Relaxed structures from a DFT study of Sc on C's site in SiC (F-43m)

They can include metastable forms and reference structures, such as a clean host or a free molecule. Learned potentials proposed many of the starting structures, and made any amorphous part.

A periodic cell (C71ScSi72, charge +1), relaxed in r2SCAN:
144
Lattice="-8.7134 -6.535 6.535 -8.7134 -6.535 -6.535 8.7134 -6.535 6.535" pbc="T T T"
C -9.758 -7.584 -5.412
Si -6.492 -6.931 -4.31
C -5.439 -5.492 -3.255
C -7.656 -7.746 -3.17
Si -10.891 -8.719 -2.181
Si -8.729 -6.554 -2.159
Si -4.344 -6.568 -2.161
Si -6.531 -8.776 -2.119
C -11.974 -9.806 -1.095
C -7.629 -9.841 -1.054
C -3.284 -9.802 -1.1
C -9.809 -7.638 -1.078
C -5.451 -7.636 -1.077
C -3.269 -5.442 -1.091
Si -8.721 -13.067 0.007
Si -10.883 -10.89 -0.003
Si -6.535 -10.911 0.017
Si -2.205 -10.885 -0.021
Si -8.714 -8.726 0.011
Si -4.361 -8.718 0.007
Si -6.535 -6.548 0.015
Si -2.183 -6.532 -0.002
Si -4.344 -4.351 0.009
Si -2.138 -2.145 0.015
Si 0.167 -12.908 0.166
C -11.969 -11.995 1.081
C -7.63 -11.981 1.096
C -3.266 -11.983 1.092
C -9.807 -9.803 1.101
C -5.444 -9.814 1.09
C -1.209 -9.709 1.058
C -7.623 -7.636 1.094
C -3.299 -7.596 1.083
C 1.075 -7.612 1.079
C -5.454 -5.433 1.087
C -1.084 -5.445 1.075
C -3.249 -3.254 1.084
C 1.091 -3.272 1.095
Sc 1.868 -11.202 1.874
Si -10.883 -13.079 2.186
Si -6.535 -13.059 2.165
Si -2.204 -13.095 2.19
Si -12.981 -10.898 2.178
Si -8.712 -10.886 2.19
Si -4.357 -10.895 2.18
Si -0.398 -10.851 2.222
Si -10.877 -8.702 2.19
Si -6.532 -8.727 2.177
Si -2.239 -8.66 2.186
Si 2.171 -8.625 2.176
Si -8.705 -6.544 2.185
Si -4.371 -6.523 2.17
Si -0.014 -6.525 2.179
Si -2.168 -4.36 2.162
Si 2.172 -4.364 2.188
Si -0.021 -2.208 2.19
C -7.63 -14.13 3.235
C -3.245 -5.449 3.233
C -11.974 -14.171 3.269
C -3.283 -14.175 3.273
C -9.807 -11.975 3.272
C -5.444 -11.985 3.261
C -11.97 -9.794 3.281
C -7.622 -9.794 3.281
C -3.279 -9.8 3.276
C 1.042 -9.796 3.279
C -9.788 -7.618 3.287
C -5.444 -7.637 3.251
C -1.102 -7.616 3.267
C 3.273 -7.618 3.281
C 1.082 -5.451 3.274
C -1.099 -3.287 3.273
C 3.27 -3.287 3.279
C -1.208 -12.015 3.365
Si -6.531 -15.195 4.298
Si -6.532 -10.898 4.348
Si -6.527 -6.56 4.331
Si -4.305 -4.349 4.3
Si -10.891 -15.256 4.356
Si -8.714 -13.064 4.35
Si -4.361 -13.069 4.357
Si -10.877 -10.885 4.373
Si -2.238 -10.889 4.415
Si -8.692 -8.684 4.392
Si -4.368 -8.718 4.357
Si -0.037 -8.702 4.373
Si 4.369 -8.705 4.369
Si -2.184 -6.53 4.355
Si 2.169 -6.531 4.37
Si -0.006 -4.367 4.367
Si 4.357 -4.373 4.361
Si 2.171 -10.899 4.45
C -7.657 -16.247 5.328
C -5.354 -5.479 5.329
C -9.809 -14.153 5.437
C -5.451 -14.153 5.438
C -7.623 -11.98 5.44
C -5.444 -9.824 5.438
C -3.266 -7.634 5.441
C 1.078 -7.626 5.449
C -1.096 -5.45 5.449
C -9.759 -18.486 5.49
C -3.299 -11.993 5.479
C 1.075 -11.996 5.463
C -9.788 -9.788 5.457
C -1.102 -9.808 5.46
C 3.274 -9.793 5.456
C -7.59 -7.586 5.489
C 5.463 -7.619 5.456
C 3.268 -5.456 5.453
Si -6.496 -17.387 6.143
Si -8.73 -15.234 6.521
Si -4.344 -15.236 6.508
Si -6.536 -13.061 6.527
Si -2.183 -13.078 6.544
Si -8.705 -10.89 6.533
Si -0.014 -10.896 6.55
Si -6.527 -8.744 6.517
Si -2.184 -8.72 6.545
Si 2.169 -8.706 6.544
Si -4.343 -6.552 6.523
Si 4.362 -6.538 6.538
Si -4.371 -10.903 6.551
C -5.44 -16.333 7.584
C -3.27 -14.166 7.633
C -5.454 -11.988 7.641
C -1.084 -12 7.631
C -3.245 -9.842 7.626
C 1.082 -9.802 7.623
C -5.353 -7.747 7.596
C -1.095 -7.625 7.624
C 3.268 -7.623 7.619
Si -4.344 -13.065 8.724
Si -2.169 -10.914 8.715
Si 2.172 -10.888 8.711
Si -4.305 -8.777 8.726
Si -0.006 -8.709 8.708
Si 4.357 -8.715 8.703
C -3.249 -11.991 9.822
C 1.092 -11.982 9.803
C -1.1 -9.802 9.787
C 3.27 -9.797 9.788
Si -2.139 -13.059 10.93
Si -0.022 -10.886 10.865

A periodic cell (C71ScSi72, charge +3), relaxed in r2SCAN:
144
Lattice="-8.7134 -6.535 6.535 -8.7134 -6.535 -6.535 8.7134 -6.535 6.535" pbc="T T T"
C -9.832 -7.637 -5.418
Si -6.162 -7.044 -3.849
C -5.399 -5.462 -3.262
C -7.675 -7.716 -3.174
Si -10.875 -8.703 -2.188
Si -6.533 -8.804 -2.085
Si -4.282 -6.555 -2.13
C -14.114 -11.963 -1.095
C -11.947 -9.796 -1.095
C -3.279 -9.796 -1.095
C -9.803 -7.623 -1.081
C -5.438 -7.63 -1.079
C -3.243 -5.435 -1.071
C -7.637 -9.843 -1.049
Si -0.156 -13.067 0
Si -10.854 -10.883 -0.007
Si -6.53 -10.91 0.02
Si -2.215 -10.88 -0.012
Si -8.712 -8.712 0.013
Si -4.352 -8.718 0.015
Si -0.012 -8.684 -0.001
Si -6.531 -6.537 0.01
Si -2.165 -6.532 0.013
Si -4.358 -4.358 0.001
Si -2.194 -2.189 -0.005
C -14.11 -14.165 1.104
Sc -15.288 -11.985 1.089
C -11.937 -11.98 1.089
C -7.625 -11.98 1.089
C -3.272 -11.98 1.089
C -9.795 -9.797 1.099
C -5.445 -9.802 1.097
C -1.118 -9.788 1.06
C -7.618 -7.624 1.093
C -3.269 -7.618 1.092
C 1.097 -7.629 1.079
C -5.444 -5.444 1.089
C -1.072 -5.445 1.088
C -3.27 -3.272 1.086
C 1.097 -3.261 1.099
Si -10.853 -13.077 2.185
Si -2.215 -13.08 2.19
Si -6.53 -13.05 2.159
Si -12.977 -10.888 2.181
Si -8.703 -10.882 2.188
Si -4.358 -10.888 2.182
Si -0.154 -10.893 2.176
Si -10.871 -8.703 2.184
Si -6.53 -8.707 2.185
Si -2.194 -8.701 2.182
Si 2.178 -8.706 2.159
Si -8.702 -6.533 2.179
Si -4.358 -6.532 2.176
Si 0.011 -6.534 2.177
Si -2.166 -4.358 2.164
Si 2.182 -4.366 2.181
Si -0.013 -2.206 2.179
C -7.637 -14.118 3.226
C 1.105 -9.873 3.195
C -3.245 -5.454 3.248
C -11.947 -14.164 3.273
C -3.279 -14.164 3.273
C -9.794 -11.971 3.272
C -5.445 -11.974 3.267
C -1.118 -12.009 3.282
C -11.968 -9.792 3.278
C -7.616 -9.781 3.288
C -3.267 -9.8 3.27
C -9.791 -7.612 3.279
C -5.446 -7.612 3.282
C -1.077 -7.635 3.256
C 3.266 -7.638 3.256
C 1.095 -5.448 3.268
C -1.09 -3.275 3.267
C 3.274 -3.276 3.273
Si -6.533 -15.155 4.265
Si -0.002 -8.731 4.338
Si -6.536 -6.516 4.349
Si -2.159 -6.539 4.346
Si -4.284 -4.335 4.307
Si -10.875 -15.257 4.366
Si -8.711 -13.056 4.357
Si -4.351 -13.055 4.35
Si -0.011 -13.069 4.386
Si -10.871 -10.886 4.366
Si -6.53 -10.885 4.362
Si -2.194 -10.888 4.369
Si 2.178 -10.909 4.363
Si -8.715 -8.694 4.375
Si -4.36 -8.713 4.356
Si 4.353 -8.711 4.356
Si 2.182 -6.54 4.351
Si 0.001 -4.369 4.356
Si 4.362 -4.37 4.363
C -7.676 -16.243 5.35
C -9.833 -18.485 5.43
C -9.802 -14.15 5.445
C -5.439 -14.149 5.44
C -7.618 -11.976 5.446
C 1.099 -11.989 5.44
C -1.077 -9.813 5.434
C 3.267 -9.812 5.431
C -3.254 -7.634 5.434
C 1.096 -7.644 5.425
C 5.446 -7.625 5.443
C -1.082 -5.455 5.44
C 3.267 -5.452 5.446
C -3.268 -11.979 5.451
C -9.79 -9.79 5.457
C -5.446 -9.788 5.457
C -7.609 -7.552 5.518
Si -6.167 -16.918 6.029
Si -4.284 -15.198 6.514
Si -6.532 -13.059 6.532
Si -2.165 -13.056 6.538
Si -8.702 -10.891 6.536
Si -4.358 -10.894 6.536
Si 0.011 -10.893 6.534
Si -2.159 -8.722 6.529
Si 2.182 -8.717 6.528
Si -4.263 -6.537 6.531
Si 0.009 -6.543 6.525
Si 4.355 -6.536 6.531
Si -6.535 -8.72 6.553
C -5.399 -16.332 7.608
C -3.245 -14.14 7.635
C -5.445 -11.98 7.624
C -1.071 -11.98 7.624
C -3.245 -9.821 7.613
C 1.095 -9.801 7.619
C -1.081 -7.628 7.613
C 3.268 -7.622 7.616
Si -4.358 -13.066 8.712
Si -2.166 -10.905 8.71
Si 2.182 -10.888 8.703
Si -4.283 -8.762 8.734
Si 0.001 -8.713 8.7
Si 4.361 -8.707 8.698
C -3.27 -11.981 9.798
C 1.098 -11.971 9.808
C -1.09 -9.802 9.794
C 3.274 -9.795 9.791
Si -2.195 -13.072 10.879
Si -0.012 -10.891 10.861

A periodic cell (C71ScSi72, atomic moments summing to 0.7 μB), relaxed in r2SCAN:
144
Lattice="-8.7134 -6.535 6.535 -8.7134 -6.535 -6.535 8.7134 -6.535 6.535" pbc="T T T"
C -9.788 -7.597 -5.437
Si -8.717 -8.697 -4.361
Si -6.028 -7.107 -3.851
C -9.792 -9.798 -3.269
C -7.67 -7.645 -3.207
C -5.366 -5.452 -3.186
Si -10.883 -8.713 -2.181
Si -6.51 -8.745 -2.128
Si -4.308 -6.592 -2.13
C -11.968 -9.807 -1.098
C -7.624 -9.826 -1.069
C -3.281 -9.803 -1.1
C -9.809 -7.63 -1.075
C -3.242 -5.446 -1.069
C -5.437 -7.637 -1.027
Si -10.878 -10.89 -0.004
Si -6.531 -10.908 0.006
Si -2.203 -10.888 -0.021
Si -8.711 -8.72 0.007
Si -4.353 -8.724 0.023
Si -6.529 -6.545 0.026
Si -2.162 -6.531 0.011
Si -4.34 -4.357 0.007
Si -2.154 -2.157 0.005
Si 0.075 -12.941 0.073
C -11.961 -11.989 1.087
C -7.626 -11.982 1.086
C -3.266 -11.983 1.092
C -9.802 -9.802 1.095
C -5.441 -9.821 1.095
C -1.19 -9.726 1.054
C -7.624 -7.634 1.097
C -3.281 -7.601 1.091
C 1.086 -7.635 1.085
C -5.448 -5.431 1.092
C -1.064 -5.444 1.085
C -3.252 -3.259 1.085
C 1.1 -3.253 1.1
Sc 1.798 -11.58 1.797
Si -10.866 -13.078 2.186
Si -6.533 -13.058 2.166
Si -2.198 -13.089 2.187
Si -13.003 -10.899 2.181
Si -8.707 -10.887 2.183
Si -4.357 -10.899 2.185
Si -10.884 -8.709 2.184
Si -6.529 -8.725 2.176
Si -2.224 -8.671 2.189
Si 2.164 -8.715 2.164
Si -8.709 -6.542 2.183
Si -4.36 -6.522 2.171
Si 0.002 -6.537 2.182
Si -2.151 -4.351 2.162
Si 2.175 -4.368 2.186
Si -0.363 -10.808 2.273
C -7.628 -14.131 3.238
C -3.231 -5.445 3.231
C -11.921 -14.173 3.277
C -3.28 -14.17 3.274
C -9.797 -11.971 3.27
C -5.444 -11.985 3.271
C -11.972 -9.797 3.278
C -7.619 -9.799 3.273
C -3.281 -9.799 3.279
C 1.056 -9.847 3.254
C -9.796 -7.624 3.276
C -5.44 -7.631 3.252
C -1.087 -7.628 3.268
C 3.26 -7.647 3.264
C 1.085 -5.454 3.272
C 3.27 -3.308 3.274
C -1.208 -12.007 3.367
Si -6.532 -15.202 4.304
Si -6.527 -6.552 4.335
Si -4.3 -4.349 4.297
Si -10.869 -15.26 4.36
Si -8.712 -13.063 4.353
Si -4.362 -13.074 4.364
Si -0.024 -13.065 4.385
Si -10.877 -10.89 4.372
Si -6.531 -10.89 4.358
Si -2.24 -10.887 4.417
Si 2.18 -10.901 4.424
Si -8.699 -8.696 4.374
Si -4.367 -8.711 4.36
Si -0.016 -8.732 4.357
Si 4.362 -8.713 4.361
Si -2.169 -6.532 4.351
Si 2.174 -6.542 4.356
Si 0.002 -4.359 4.359
Si 4.357 -4.381 4.357
C -7.659 -16.258 5.341
C -5.35 -5.469 5.329
C -9.798 -18.488 5.45
C -9.797 -14.155 5.447
C -5.451 -14.164 5.445
C -7.619 -11.979 5.446
C -3.258 -7.628 5.437
C 1.084 -7.637 5.439
C 5.454 -7.622 5.447
C 3.268 -5.461 5.449
C -1.088 -5.447 5.443
C -3.306 -11.989 5.482
C 1.085 -11.991 5.467
C -9.788 -9.792 5.453
C -5.45 -9.8 5.453
C -1.098 -9.81 5.459
C 3.274 -9.797 5.453
C -7.612 -7.597 5.457
Si -6.44 -17.334 6.173
Si -4.357 -15.265 6.519
Si -8.722 -15.24 6.525
Si -6.536 -13.072 6.532
Si -2.19 -13.078 6.545
Si -8.698 -10.882 6.537
Si -0.009 -10.896 6.549
Si -6.539 -8.698 6.53
Si -2.18 -8.715 6.54
Si 2.175 -8.71 6.539
Si -4.33 -6.528 6.512
Si 0 -6.536 6.529
Si 4.361 -6.539 6.536
Si -4.378 -10.894 6.554
C -5.457 -16.379 7.592
C -3.279 -14.174 7.628
C -5.46 -11.99 7.633
C -1.087 -11.997 7.628
C -3.254 -9.827 7.625
C 1.086 -9.801 7.625
C -5.386 -7.646 7.577
C -1.087 -7.623 7.615
C 3.269 -7.624 7.62
Si -4.362 -13.077 8.716
Si -2.175 -10.91 8.712
Si 2.177 -10.886 8.712
Si -4.31 -8.746 8.742
Si -0.005 -8.708 8.707
Si 4.361 -8.713 8.704
C -3.262 -11.996 9.804
C 1.094 -11.981 9.8
C -1.092 -9.809 9.785
C 3.274 -9.795 9.788
Si -2.161 -13.065 10.905
Si -0.018 -10.89 10.864

A periodic cell (C71ScSi72, charge +2, atomic moments summing to 0.7 μB), relaxed in r2SCAN:
144
Lattice="-8.7134 -6.535 6.535 -8.7134 -6.535 -6.535 8.7134 -6.535 6.535" pbc="T T T"
Si -6.17 -7.044 -3.851
C -5.415 -5.456 -3.258
C -7.679 -7.723 -3.168
Si -10.877 -8.705 -2.187
Si -6.537 -8.804 -2.087
Si -4.297 -6.555 -2.131
C -14.13 -11.971 -1.097
C -11.956 -9.797 -1.095
C -3.269 -9.801 -1.091
C -9.804 -7.626 -1.079
C -5.44 -7.635 -1.073
C -3.251 -5.439 -1.072
C -7.638 -9.846 -1.046
Si -10.866 -10.886 -0.006
Si -6.528 -10.912 0.02
Si -2.187 -10.886 -0.006
Si -8.716 -8.716 0.013
Si -4.346 -8.722 0.015
Si -0.015 -8.688 0.003
Si -6.533 -6.538 0.01
Si -2.168 -6.534 0.011
Si -4.358 -4.356 0.004
Si -2.182 -2.186 -0.004
Sc -15.363 -11.977 1.096
C -11.951 -11.982 1.089
C -7.626 -11.981 1.088
C -3.26 -11.981 1.089
C -9.802 -9.801 1.097
C -5.439 -9.807 1.094
C -1.108 -9.785 1.073
C -7.62 -7.628 1.092
C -3.266 -7.619 1.093
C 1.095 -7.626 1.082
C -5.446 -5.445 1.089
C -1.075 -5.446 1.089
C -3.266 -3.273 1.085
C 1.095 -3.266 1.096
C -1.107 -1.107 1.105
Si -10.865 -13.077 2.184
Si -6.528 -13.05 2.158
Si -2.187 -13.076 2.184
Si -12.999 -10.89 2.18
Si -8.707 -10.89 2.181
Si -4.348 -10.891 2.18
Si -0.081 -10.884 2.187
Si -10.88 -8.706 2.181
Si -6.53 -8.716 2.18
Si -2.183 -8.706 2.182
Si 2.17 -8.7 2.179
Si -8.707 -6.537 2.178
Si -4.358 -6.536 2.173
Si 0.006 -6.534 2.181
Si -2.169 -4.359 2.166
Si 2.179 -4.367 2.181
Si -0.015 -2.204 2.175
C -7.638 -14.116 3.224
C -11.956 -14.165 3.272
C -3.268 -14.162 3.269
C -9.802 -11.974 3.269
C -5.44 -11.977 3.263
C -1.108 -11.998 3.287
C -11.976 -9.795 3.276
C -7.619 -9.802 3.267
C -3.263 -9.801 3.27
C 1.097 -9.811 3.258
C -9.796 -7.622 3.271
C -5.443 -7.619 3.273
C -1.082 -7.628 3.265
C 3.27 -7.629 3.262
C -3.252 -5.453 3.25
C 1.093 -5.449 3.271
C -1.09 -3.278 3.269
C 3.272 -3.282 3.277
Si -6.537 -15.157 4.266
Si -4.345 -13.055 4.348
Si -6.545 -6.538 4.344
Si -2.168 -6.538 4.349
Si -4.298 -4.337 4.31
Si -10.877 -15.257 4.365
Si -8.715 -13.057 4.354
Si -0.014 -13.066 4.383
Si -10.88 -10.889 4.364
Si -6.531 -10.89 4.353
Si -2.183 -10.89 4.366
Si 2.168 -10.89 4.37
Si -8.71 -8.715 4.355
Si -4.36 -8.718 4.353
Si 0.003 -8.713 4.358
Si 4.354 -8.709 4.36
Si 2.182 -6.537 4.359
Si -0.002 -4.37 4.359
Si 4.368 -4.372 4.365
C -7.68 -16.239 5.345
C -9.803 -14.149 5.444
C -5.44 -14.144 5.436
C -7.62 -11.978 5.442
C 1.097 -11.987 5.444
C -9.795 -9.8 5.448
C -1.082 -9.805 5.442
C 3.27 -9.807 5.44
C -3.264 -7.632 5.438
C 1.094 -7.625 5.445
C 5.451 -7.626 5.443
C -1.089 -5.454 5.444
C 3.273 -5.451 5.449
C -3.266 -11.979 5.451
C -5.443 -9.799 5.451
C -7.617 -7.618 5.453
Si -6.171 -16.918 6.028
Si -4.298 -15.201 6.516
Si -6.534 -13.06 6.532
Si -2.168 -13.058 6.538
Si -8.706 -10.892 6.532
Si -4.358 -10.898 6.534
Si 0.006 -10.89 6.535
Si -6.544 -8.727 6.532
Si -2.167 -8.721 6.531
Si 2.183 -8.711 6.533
Si -4.288 -6.537 6.533
Si 0.006 -6.537 6.532
Si 4.365 -6.535 6.533
Si 8.637 -6.542 6.526
C -5.413 -16.328 7.615
C -3.252 -14.141 7.632
C -5.447 -11.981 7.624
C -1.074 -11.981 7.624
C -3.252 -9.821 7.616
C 1.093 -9.799 7.621
C -5.414 -7.634 7.632
C -1.088 -7.626 7.615
C 3.274 -7.62 7.618
Si -4.358 -13.064 8.714
Si -2.168 -10.904 8.711
Si 2.18 -10.889 8.703
Si -4.298 -8.761 8.732
Si -0.003 -8.711 8.7
Si 4.367 -8.705 8.697
C -3.267 -11.983 9.798
C 1.096 -11.975 9.804
C -1.091 -9.801 9.792
C 3.273 -9.791 9.786
Si -2.183 -13.072 10.883
Si -0.015 -10.896 10.865
C -1.108 -11.964 11.962

A periodic cell (C71ScSi72, charge +4, atomic moments summing to 0.7 μB), relaxed in r2SCAN:
144
Lattice="-8.7134 -6.535 6.535 -8.7134 -6.535 -6.535 8.7134 -6.535 6.535" pbc="T T T"
C -9.832 -7.637 -5.417
Si -6.137 -7.077 -3.814
C -5.443 -9.804 -3.263
C -5.417 -5.466 -3.275
C -7.672 -7.707 -3.184
Si -10.873 -8.701 -2.19
Si -6.537 -8.815 -2.075
Si -4.27 -6.556 -2.118
C -14.13 -11.96 -1.082
C -11.949 -9.798 -1.093
C -3.279 -9.797 -1.094
C -9.803 -7.624 -1.081
C -5.441 -7.628 -1.086
C -3.243 -5.431 -1.071
C -7.644 -9.844 -1.047
Si -10.848 -10.885 -0.006
Si -6.53 -10.912 0.021
Si -2.216 -10.882 -0.009
Si -8.714 -8.711 0.015
Si -4.35 -8.722 0.015
Si -0.013 -8.684 0.004
Si -6.535 -6.534 0.012
Si -2.165 -6.535 0.015
Si -4.361 -4.355 0.004
Si -2.195 -2.19 -0.004
C -14.13 -14.152 1.109
Sc -15.274 -11.98 1.086
C -11.937 -11.982 1.09
C -7.626 -11.982 1.089
C -3.273 -11.981 1.09
C -9.794 -9.798 1.1
C -5.446 -9.802 1.096
C -1.118 -9.791 1.061
C -7.619 -7.624 1.093
C -3.27 -7.62 1.09
C 1.095 -7.628 1.081
C -5.444 -5.446 1.09
C -1.075 -5.446 1.089
C -3.271 -3.273 1.088
C 1.095 -3.263 1.098
Si -10.848 -13.078 2.185
Si -6.53 -13.05 2.159
Si -2.216 -13.08 2.189
Si -12.967 -10.889 2.182
Si -8.702 -10.883 2.189
Si -4.359 -10.89 2.182
Si -0.154 -10.89 2.182
Si -10.868 -8.705 2.187
Si -6.531 -8.708 2.185
Si -2.195 -8.703 2.183
Si 2.173 -8.702 2.162
Si -8.705 -6.535 2.178
Si -4.361 -6.537 2.174
Si 0.009 -6.533 2.179
Si -2.166 -4.358 2.163
Si 2.177 -4.368 2.178
Si -0.014 -2.209 2.175
C -7.644 -14.119 3.226
C 1.109 -9.875 3.195
C -3.244 -5.461 3.249
C -5.442 -16.334 3.265
C -11.95 -14.164 3.272
C -3.279 -14.166 3.274
C -9.794 -11.972 3.274
C -5.447 -11.976 3.269
C -1.117 -12.011 3.282
C -11.967 -9.793 3.279
C -7.616 -9.782 3.288
C -3.268 -9.801 3.271
C -9.791 -7.612 3.281
C -5.446 -7.612 3.283
C -1.078 -7.637 3.256
C 3.265 -7.64 3.256
C 1.094 -5.449 3.268
C -1.09 -3.276 3.268
Si -6.537 -15.146 4.255
Si -4.35 -13.056 4.348
Si -0.003 -8.731 4.341
Si -6.54 -6.52 4.345
Si -2.155 -6.543 4.348
Si -4.269 -4.336 4.296
Si -10.873 -15.261 4.369
Si -8.713 -13.056 4.36
Si -0.013 -13.065 4.389
Si -10.868 -10.885 4.366
Si -6.532 -10.886 4.362
Si -2.196 -10.889 4.37
Si 2.173 -10.908 4.369
Si -8.716 -8.697 4.373
Si -4.362 -8.716 4.356
Si 4.351 -8.712 4.358
Si 2.18 -6.542 4.351
Si -0.001 -4.372 4.354
Si 4.363 -4.371 4.366
C -9.832 -18.487 5.433
C -7.672 -16.257 5.363
C -9.802 -14.152 5.446
C -5.442 -14.158 5.443
C -7.618 -11.978 5.447
C 1.097 -11.989 5.443
C -1.078 -9.815 5.434
C 3.267 -9.815 5.431
C -3.254 -7.634 5.436
C 1.096 -7.645 5.426
C 5.445 -7.626 5.444
C -1.082 -5.456 5.44
C 3.265 -5.452 5.445
C -3.27 -11.982 5.452
C -9.791 -9.79 5.458
C -5.447 -9.788 5.459
C -7.605 -7.552 5.519
Si -6.131 -16.88 5.989
Si -4.27 -15.188 6.515
Si -6.536 -13.06 6.536
Si -2.165 -13.056 6.538
Si -8.704 -10.894 6.536
Si -4.361 -10.897 6.534
Si 0.008 -10.893 6.537
Si -2.155 -8.723 6.528
Si 2.181 -8.72 6.529
Si -4.254 -6.538 6.532
Si 0.011 -6.544 6.526
Si 4.354 -6.537 6.532
Si 8.559 -6.538 6.531
Si -6.54 -8.726 6.552
C -5.415 -16.346 7.604
C -3.245 -14.142 7.641
C -5.445 -11.981 7.624
C -1.075 -11.981 7.625
C -3.245 -9.82 7.609
C 1.094 -9.803 7.621
C -1.081 -7.63 7.614
C 3.266 -7.625 7.618
Si -4.361 -13.066 8.716
Si -2.166 -10.907 8.713
Si 2.177 -10.893 8.703
Si -4.271 -8.774 8.735
Si -0.002 -8.717 8.699
Si 4.363 -8.705 8.699
C -3.272 -11.981 9.798
C 1.097 -11.974 9.807
C -1.09 -9.804 9.796
Si -2.197 -13.073 10.88
Si -0.013 -10.898 10.86

A periodic cell (C35ScSi36, charge +1), relaxed in r2SCAN:
72
Lattice="0 -4.3567 8.7134 8.7134 0 4.3567 -4.3567 8.7134 0" pbc="T T T"
C -1.217 3.347 1.015
Sc 1.799 1.544 1.808
Si -0.391 2.267 2.216
Si -2.256 4.401 2.155
Si 0.023 6.514 2.183
Si 2.671 -0.562 2.664
C 1.038 3.213 3.206
C -1.109 5.411 3.243
C 3.243 5.426 3.23
C 1.137 7.613 3.249
C 1.025 -1.098 3.292
C -1.214 1.074 3.32
C 3.333 1.09 3.319
Si -0.043 0.022 4.347
Si 6.475 2.189 4.311
Si -0.031 4.329 4.329
Si 4.33 4.366 4.328
Si 2.2 6.538 4.325
Si 4.388 -0.057 4.365
Si 2.166 2.188 4.394
Si -2.175 6.511 4.377
C 1.061 1.109 5.409
C 5.437 1.087 5.436
C -1.121 3.252 5.416
C 3.258 3.276 5.422
C -3.292 5.441 5.434
C 1.107 5.432 5.38
C 5.396 5.483 5.421
C 3.264 7.667 5.43
C 3.26 -1.1 5.469
Si -0.055 -2.159 6.473
Si 2.163 0.038 6.482
Si 6.5 -0.01 6.523
Si -0.03 2.19 6.514
Si 4.343 2.178 6.514
Si -2.203 4.333 6.498
Si 2.168 4.362 6.509
Si 0.029 6.52 6.476
Si 4.323 6.567 6.507
C 1.015 -1.019 7.503
C -1.034 5.404 7.5
C 5.421 -1.104 7.595
C -1.127 1.109 7.592
C 3.244 1.093 7.597
C -3.299 3.3 7.621
C 1.077 3.266 7.589
C 5.402 3.281 7.603
C 3.246 5.458 7.594
Si 2.221 -2.11 8.316
Si -0.003 -4.217 8.715
Si 6.518 -2.171 8.675
Si -0.046 0.02 8.67
Si 4.325 -0.014 8.667
Si -2.219 2.201 8.686
Si 2.162 2.185 8.682
Si 6.45 2.187 8.727
Si 0.004 4.357 8.669
Si 4.325 4.368 8.69
C 3.217 -1.162 9.729
C -1.062 3.248 9.732
C 5.444 -3.276 9.768
C 7.576 -1.07 9.763
C 1.069 1.073 9.762
C 5.372 1.085 9.804
C 3.243 3.271 9.773
Si 2.145 0.012 10.84
Si 4.411 -2.186 10.856
Si 6.499 0.018 10.864
Si 4.316 2.196 10.881
Si 2.182 4.356 10.871
C 7.586 -3.217 11.942
C 5.406 -1.071 11.946

A periodic cell (C35ScSi36, charge +3), relaxed in r2SCAN:
72
Lattice="0 -4.3567 8.7134 8.7134 0 4.3567 -4.3567 8.7134 0" pbc="T T T"
Si -0.02 0.091 0.019
C -1.197 3.343 1.045
Sc 1.852 1.673 1.802
Si -0.387 2.227 2.216
Si -2.246 4.401 2.174
Si 0.072 6.476 2.188
Si 2.594 -0.554 2.612
C 1.069 3.209 3.201
C 1.043 -1.121 3.312
C 3.33 1.047 3.307
C -1.199 1.064 3.339
C -1.095 5.44 3.263
C 3.26 5.443 3.256
C 1.112 7.616 3.265
Si 6.496 2.196 4.331
Si 4.342 4.365 4.347
Si -0.032 0.02 4.38
Si 4.437 -0.028 4.42
Si 2.182 2.179 4.432
Si -0.013 4.342 4.356
Si -2.177 6.471 4.438
Si 2.202 6.536 4.353
C 1.071 1.111 5.429
C -1.101 3.263 5.438
C 3.273 3.272 5.441
C 1.122 5.426 5.401
C 5.409 5.472 5.437
C 3.276 -1.096 5.459
C 5.46 1.105 5.464
C -3.294 5.43 5.47
C 3.268 7.659 5.457
Si -0.043 -2.164 6.51
Si 6.51 -0.017 6.549
Si 2.178 0.052 6.495
Si -0.018 2.192 6.537
Si 4.36 2.189 6.542
Si -2.189 4.334 6.529
Si 2.181 4.357 6.532
Si 0.053 6.513 6.497
Si 4.326 6.537 6.52
C 1.032 -1.012 7.524
C -1.019 5.398 7.54
C 5.436 -1.106 7.618
C -1.11 1.106 7.615
C 3.265 1.097 7.612
C 1.089 3.263 7.612
C 5.429 3.285 7.628
C 3.259 5.45 7.617
C -3.276 3.306 7.655
Si 2.337 -2.001 8.298
Si 6.538 -2.175 8.696
Si -0.033 0.018 8.688
Si 4.367 0.015 8.683
Si -2.21 2.177 8.705
Si 2.187 2.19 8.695
Si 0.036 4.355 8.698
Si 4.333 4.359 8.713
Si 6.472 2.193 8.753
C 5.467 -3.28 9.788
C 3.264 -1.124 9.756
C 7.597 -1.078 9.789
C 1.095 1.07 9.767
C 5.402 1.094 9.829
C -1.049 3.232 9.777
C 3.259 3.268 9.803
Si 4.458 -2.188 10.871
Si 2.178 0.047 10.859
Si 6.518 0.018 10.883
Si 4.34 2.2 10.901
Si 2.197 4.357 10.888
C 7.6 -3.228 11.975
C 5.42 -1.073 11.967
